Relaxed structures: ScTaO4

In ScTaO4, a fraction x of the Ta atoms was replaced by Nb. Every composition used one cell of 12 atoms with 2 of these sites, and the atoms and the lattice relaxed.

Sc2TaNbO8 (C222), relaxed in r2SCAN (VASP):
{"group": "C222", "cell": {"a": 5.566, "b": 10.248, "c": 5.565}, "sites": [["Nb", "2a", 0, 0, 0], ["O", "4g", 0, 0.192, 0], ["O", "4h", 0, 0.3073, 0.5], ["O", "8l", 0.2499, 0.4684, 0.7499], ["Sc", "4k", 0.25, 0.25, 0.7498], ["Ta", "2c", 0, 0.5, 0.5]]}
